Relaxed structures: Ni2AuZn

Biaxial strain was applied to Ni2AuZn in the (001) plane. Positive strain is tensile. The atoms and the rest of the lattice relaxed, so that the only stress is the imposed one.

Ni2AuZn (I4/mmm), relaxed in PBEsol (VASP):
{"group": "I4/mmm", "cell": {"a": 3.817, "c": 6.953}, "sites": [["Au", "2a", 0, 0, 0], ["Ni", "4d", 0, 0.5, 0.25], ["Zn", "2b", 0, 0, 0.5]]}

Ni2AuZn (I4/mmm), relaxed in r2SCAN-L (VASP):
{"group": "I4/mmm", "cell": {"a": 3.861, "c": 7.06}, "sites": [["Au", "2a", 0, 0, 0], ["Ni", "4d", 0, 0.5, 0.25], ["Zn", "2b", 0, 0, 0.5]]}

Ni2AuZn (I4/mmm), -0.75% biaxial strain in the (001) plane, relaxed in r2SCAN (VASP):
{"group": "I4/mmm", "cell": {"a": 3.808, "c": 7.081}, "sites": [["Au", "2a", 0, 0, 0], ["Ni", "4d", 0, 0.5, 0.25], ["Zn", "2b", 0, 0, 0.5]]}

Ni2AuZn (I4/mmm), -0.75% biaxial strain in the (001) plane, relaxed in PBEsol (VASP):
{"group": "I4/mmm", "cell": {"a": 3.789, "c": 7.039}, "sites": [["Au", "2a", 0, 0, 0], ["Ni", "4d", 0, 0.5, 0.25], ["Zn", "2b", 0, 0, 0.5]]}

Ni2AuZn (I4/mmm), -0.75% biaxial strain in the (001) plane, relaxed in r2SCAN-L (VASP):
{"group": "I4/mmm", "cell": {"a": 3.832, "c": 7.15}, "sites": [["Au", "2a", 0, 0, 0], ["Ni", "4d", 0, 0.5, 0.25], ["Zn", "2b", 0, 0, 0.5]]}

Ni2AuZn (I4/mmm), -1.5% biaxial strain in the (001) plane, relaxed in r2SCAN (VASP):
{"group": "I4/mmm", "cell": {"a": 3.779, "c": 7.167}, "sites": [["Au", "2a", 0, 0, 0], ["Ni", "4d", 0, 0.5, 0.25], ["Zn", "2b", 0, 0, 0.5]]}

Ni2AuZn (I4/mmm), -1.5% biaxial strain in the (001) plane, relaxed in PBEsol (VASP):
{"group": "I4/mmm", "cell": {"a": 3.76, "c": 7.123}, "sites": [["Au", "2a", 0, 0, 0], ["Ni", "4d", 0, 0.5, 0.25], ["Zn", "2b", 0, 0, 0.5]]}

Ni2AuZn (I4/mmm), -1.5% biaxial strain in the (001) plane, relaxed in r2SCAN-L (VASP):
{"group": "I4/mmm", "cell": {"a": 3.803, "c": 7.236}, "sites": [["Au", "2a", 0, 0, 0], ["Ni", "4d", 0, 0.5, 0.25], ["Zn", "2b", 0, 0, 0.5]]}

Ni2AuZn (I4/mmm), -2.25% biaxial strain in the (001) plane, relaxed in r2SCAN (VASP):
{"group": "I4/mmm", "cell": {"a": 3.751, "c": 7.25}, "sites": [["Au", "2a", 0, 0, 0], ["Ni", "4d", 0, 0.5, 0.25], ["Zn", "2b", 0, 0, 0.5]]}

Ni2AuZn (I4/mmm), -2.25% biaxial strain in the (001) plane, relaxed in PBEsol (VASP):
{"group": "I4/mmm", "cell": {"a": 3.732, "c": 7.206}, "sites": [["Au", "2a", 0, 0, 0], ["Ni", "4d", 0, 0.5, 0.25], ["Zn", "2b", 0, 0, 0.5]]}

Ni2AuZn (I4/mmm), -2.25% biaxial strain in the (001) plane, relaxed in r2SCAN-L (VASP):
{"group": "I4/mmm", "cell": {"a": 3.774, "c": 7.317}, "sites": [["Au", "2a", 0, 0, 0], ["Ni", "4d", 0, 0.5, 0.25], ["Zn", "2b", 0, 0, 0.5]]}

Ni2AuZn (I4/mmm), -2.25% biaxial strain in the (001) plane, other dimensions held, relaxed in r2SCAN (VASP):
{"group": "I4/mmm", "cell": {"a": 3.751, "c": 6.992}, "sites": [["Au", "2a", 0, 0, 0], ["Ni", "4d", 0, 0.5, 0.25], ["Zn", "2b", 0, 0, 0.5]]}

Ni2AuZn (I4/mmm), -2.25% biaxial strain in the (001) plane, other dimensions held, relaxed in PBEsol (VASP):
{"group": "I4/mmm", "cell": {"a": 3.732, "c": 6.953}, "sites": [["Au", "2a", 0, 0, 0], ["Ni", "4d", 0, 0.5, 0.25], ["Zn", "2b", 0, 0, 0.5]]}

Ni2AuZn (I4/mmm), -2.25% biaxial strain in the (001) plane, other dimensions held, relaxed in r2SCAN-L (VASP):
{"group": "I4/mmm", "cell": {"a": 3.774, "c": 7.061}, "sites": [["Au", "2a", 0, 0, 0], ["Ni", "4d", 0, 0.5, 0.25], ["Zn", "2b", 0, 0, 0.5]]}
